Computed properties of Pd2ZnIn2 (P4/mbm)

The starting structure is a calculated one from the Alexandria database (agm003030119).

Method
Our DFT code relaxed the cell in r2SCAN, with our DFT code's soft PAW datasets, plane waves to 500 eV, Gaussian smearing of 0.1 eV. A copy was also relaxed with PBEsol (our DFT code) and the machine-learned potential PET-OMAD-S.

Computing times, on virtual CPUs of a shared AMD EPYC server
Method | k-points | One run
r2SCAN (our DFT code) | 5×5×9 | 62 s on 1 CPU
r2SCAN (VASP) | 5×5×9 | not given
PBEsol (our DFT code) | 5×5×9 | 28 s on 1 CPU
r2SCAN (our DFT code, second run) | 5×5×9 | 39 s on 1 CPU
HSE06 (our DFT code) | 5×5×9 | 72 s on 8 CPUs
PET-OMAD-S | n/a | under 1 s on 1 CPU
One run is the wall time to compute the 10-atom cell from scratch, at fixed geometry with those k-points, plus any analysis of its bands, orbitals and charges, which differs between methods.

The density of states is a broadened average over interpolated bands, and can be 20% or more from the value at the Fermi level itself.

Structure
The crystal is tetragonal (P4/mbm). Its primitive cell in POSCAR format:
Pd2ZnIn2
1.0
6.923 0 0
0 6.923 0
0 0 3.755
Zn Pd In
2 4 4
Direct
0 0 0
0.5 0.5 0
0.1506 0.6506 0
0.8494 0.3494 0
0.3494 0.1506 0
0.6506 0.8494 0
0.3456 0.8456 0.5
0.6544 0.1544 0.5
0.1544 0.3456 0.5
0.8456 0.6544 0.5

Stability
At 0 K, PBEsol finds no imaginary vibration at the zone centre, though PET-OMAD-S finds it unstable against strain.

Properties
Formation energy (eV/atom): r2SCAN gives −0.458, PBEsol gives −0.424, PET-OMAD-S gives −0.420
Volume per atom (Å³): r2SCAN gives 18.00, PBEsol gives 17.65, PET-OMAD-S gives 17.68
Bulk modulus (GPa): PBEsol gives 119
Density of states at E_F (states/eV per atom): r2SCAN gives 0.24, PBEsol gives 0.25
Highest phonon at Γ (cm⁻¹): PBEsol gives 205, PET-OMAD-S gives 211

It has no band gap in r2SCAN. It has none in HSE06 either.